Relaxed structures: Fe

A uniaxial stress strained pure Fe along [1-100]. Positive strain is tensile. The atoms and the rest of the lattice relaxed, so that the only stress is the imposed one.

Fe (P63/mmc), relaxed in r2SCAN (our DFT code):
{"group": "P6_3/mmc", "cell": {"a": 2.434, "c": 3.845}, "sites": [["Fe", "2c", "1/3", "2/3", 0.25]]}

Fe (P63/mmc), relaxed in optB88-vdW (VASP):
{"group": "P6_3/mmc", "cell": {"a": 2.458, "c": 3.878}, "sites": [["Fe", "2c", "1/3", "2/3", 0.25]]}

Fe (P63/mmc), relaxed in TM (VASP):
{"group": "P6_3/mmc", "cell": {"a": 2.435, "c": 3.854}, "sites": [["Fe", "2c", "1/3", "2/3", 0.25]]}

Fe (P63/mmc), relaxed in r2SCAN+rVV10 (our DFT code):
{"group": "P6_3/mmc", "cell": {"a": 2.427, "c": 3.834}, "sites": [["Fe", "2c", "1/3", "2/3", 0.25]]}

Fe (P63/mmc), relaxed in HSE06 (our DFT code):
{"group": "P6_3/mmc", "cell": {"a": 2.417, "c": 3.791}, "sites": [["Fe", "2c", "1/3", "2/3", 0.25]]}

Fe (P63/mmc), relaxed in HSEsol (our DFT code):
{"group": "P6_3/mmc", "cell": {"a": 2.397, "c": 3.762}, "sites": [["Fe", "2c", "1/3", "2/3", 0.25]]}

Fe (P63/mmc), +1% uniaxial strain along [1-100], relaxed in r2SCAN (our DFT code):
{"group": "Cmcm", "cell": {"a": 2.427, "b": 4.257, "c": 3.838}, "sites": [["Fe", "4c", 0, 0.3339, 0.25]]}

Fe (P63/mmc), +1% uniaxial strain along [1-100], relaxed in PBEsol (our DFT code):
{"group": "Cmcm", "cell": {"a": 2.423, "b": 4.249, "c": 3.833}, "sites": [["Fe", "4c", 0, 0.3339, 0.25]]}

Fe (P63/mmc), +1% uniaxial strain along [1-100], relaxed in optB88-vdW (VASP):
{"group": "Cmcm", "cell": {"a": 2.451, "b": 4.299, "c": 3.871}, "sites": [["Fe", "4c", 0, 0.3339, 0.25]]}

Fe (P63/mmc), +1% uniaxial strain along [1-100], relaxed in TM (VASP):
{"group": "Cmcm", "cell": {"a": 2.428, "b": 4.259, "c": 3.847}, "sites": [["Fe", "4c", 0, 0.334, 0.25]]}

Fe (P63/mmc), +1% uniaxial strain along [1-100], relaxed in r2SCAN+rVV10 (our DFT code):
{"group": "Cmcm", "cell": {"a": 2.421, "b": 4.245, "c": 3.828}, "sites": [["Fe", "4c", 0, 0.334, 0.25]]}

Fe (P63/mmc), +1% uniaxial strain along [1-100], relaxed in HSE06 (our DFT code):
{"group": "Cmcm", "cell": {"a": 2.412, "b": 4.228, "c": 3.784}, "sites": [["Fe", "4c", 0, 0.3337, 0.25]]}

Fe (P63/mmc), +1% uniaxial strain along [1-100], relaxed in HSEsol (our DFT code):
{"group": "Cmcm", "cell": {"a": 2.392, "b": 4.193, "c": 3.754}, "sites": [["Fe", "4c", 0, 0.3337, 0.25]]}

Fe (P63/mmc), +2% uniaxial strain along [1-100], relaxed in r2SCAN (our DFT code):
{"group": "Cmcm", "cell": {"a": 2.421, "b": 4.3, "c": 3.831}, "sites": [["Fe", "4c", 0, 0.3345, 0.25]]}

Fe (P63/mmc), +2% uniaxial strain along [1-100], relaxed in PBEsol (our DFT code):
{"group": "Cmcm", "cell": {"a": 2.417, "b": 4.291, "c": 3.827}, "sites": [["Fe", "4c", 0, 0.3345, 0.25]]}

Fe (P63/mmc), +2% uniaxial strain along [1-100], relaxed in optB88-vdW (VASP):
{"group": "Cmcm", "cell": {"a": 2.445, "b": 4.342, "c": 3.865}, "sites": [["Fe", "4c", 0, 0.3344, 0.25]]}

Fe (P63/mmc), +2% uniaxial strain along [1-100], relaxed in TM (VASP):
{"group": "Cmcm", "cell": {"a": 2.422, "b": 4.302, "c": 3.84}, "sites": [["Fe", "4c", 0, 0.3346, 0.25]]}

Fe (P63/mmc), +2% uniaxial strain along [1-100], relaxed in r2SCAN+rVV10 (our DFT code):
{"group": "Cmcm", "cell": {"a": 2.415, "b": 4.287, "c": 3.821}, "sites": [["Fe", "4c", 0, 0.3345, 0.25]]}

Fe (P63/mmc), +2% uniaxial strain along [1-100], relaxed in HSE06 (our DFT code):
{"group": "Cmcm", "cell": {"a": 2.407, "b": 4.269, "c": 3.776}, "sites": [["Fe", "4c", 0, 0.3341, 0.25]]}

Fe (P63/mmc), +2% uniaxial strain along [1-100], relaxed in HSEsol (our DFT code):
{"group": "Cmcm", "cell": {"a": 2.388, "b": 4.234, "c": 3.746}, "sites": [["Fe", "4c", 0, 0.334, 0.25]]}

Fe (P63/mmc), +3% uniaxial strain along [1-100], relaxed in r2SCAN (our DFT code):
{"group": "Cmcm", "cell": {"a": 2.416, "b": 4.342, "c": 3.824}, "sites": [["Fe", "4c", 0, 0.335, 0.25]]}

Fe (P63/mmc), +3% uniaxial strain along [1-100], relaxed in PBEsol (our DFT code):
{"group": "Cmcm", "cell": {"a": 2.411, "b": 4.333, "c": 3.82}, "sites": [["Fe", "4c", 0, 0.335, 0.25]]}

Fe (P63/mmc), +3% uniaxial strain along [1-100], relaxed in optB88-vdW (VASP):
{"group": "Cmcm", "cell": {"a": 2.439, "b": 4.384, "c": 3.857}, "sites": [["Fe", "4c", 0, 0.3349, 0.25]]}

Fe (P63/mmc), +3% uniaxial strain along [1-100], relaxed in TM (VASP):
{"group": "Cmcm", "cell": {"a": 2.417, "b": 4.344, "c": 3.833}, "sites": [["Fe", "4c", 0, 0.3351, 0.25]]}

Fe (P63/mmc), +3% uniaxial strain along [1-100], relaxed in r2SCAN+rVV10 (our DFT code):
{"group": "Cmcm", "cell": {"a": 2.409, "b": 4.329, "c": 3.814}, "sites": [["Fe", "4c", 0, 0.3351, 0.25]]}

Fe (P63/mmc), +3% uniaxial strain along [1-100], relaxed in HSE06 (our DFT code):
{"group": "Cmcm", "cell": {"a": 2.403, "b": 4.311, "c": 3.769}, "sites": [["Fe", "4c", 0, 0.3344, 0.25]]}

Fe (P63/mmc), +3% uniaxial strain along [1-100], relaxed in HSEsol (our DFT code):
{"group": "Cmcm", "cell": {"a": 2.383, "b": 4.276, "c": 3.739}, "sites": [["Fe", "4c", 0, 0.3344, 0.25]]}

Fe (P63/mmc), +3% uniaxial strain along [1-100], other dimensions held, relaxed in r2SCAN (our DFT code):
{"group": "Cmcm", "cell": {"a": 2.434, "b": 4.342, "c": 3.845}, "sites": [["Fe", "4c", 0, 0.3346, 0.25]]}

Fe (P63/mmc), +3% uniaxial strain along [1-100], other dimensions held, relaxed in PBEsol (our DFT code):
{"group": "Cmcm", "cell": {"a": 2.429, "b": 4.333, "c": 3.84}, "sites": [["Fe", "4c", 0, 0.3346, 0.25]]}

Fe (P63/mmc), +3% uniaxial strain along [1-100], other dimensions held, relaxed in optB88-vdW (VASP):
{"group": "Cmcm", "cell": {"a": 2.458, "b": 4.384, "c": 3.878}, "sites": [["Fe", "4c", 0, 0.3346, 0.25]]}

Fe (P63/mmc), +3% uniaxial strain along [1-100], other dimensions held, relaxed in TM (VASP):
{"group": "Cmcm", "cell": {"a": 2.435, "b": 4.344, "c": 3.854}, "sites": [["Fe", "4c", 0, 0.3348, 0.25]]}

Fe (P63/mmc), +3% uniaxial strain along [1-100], other dimensions held, relaxed in r2SCAN+rVV10 (our DFT code):
{"group": "Cmcm", "cell": {"a": 2.427, "b": 4.329, "c": 3.836}, "sites": [["Fe", "4c", 0, 0.3347, 0.25]]}

Fe (P63/mmc), +3% uniaxial strain along [1-100], other dimensions held, relaxed in HSE06 (our DFT code):
{"group": "Cmcm", "cell": {"a": 2.417, "b": 4.311, "c": 3.792}, "sites": [["Fe", "4c", 0, 0.3342, 0.25]]}

Fe (P63/mmc), +3% uniaxial strain along [1-100], other dimensions held, relaxed in HSEsol (our DFT code):
{"group": "Cmcm", "cell": {"a": 2.397, "b": 4.276, "c": 3.762}, "sites": [["Fe", "4c", 0, 0.3342, 0.25]]}
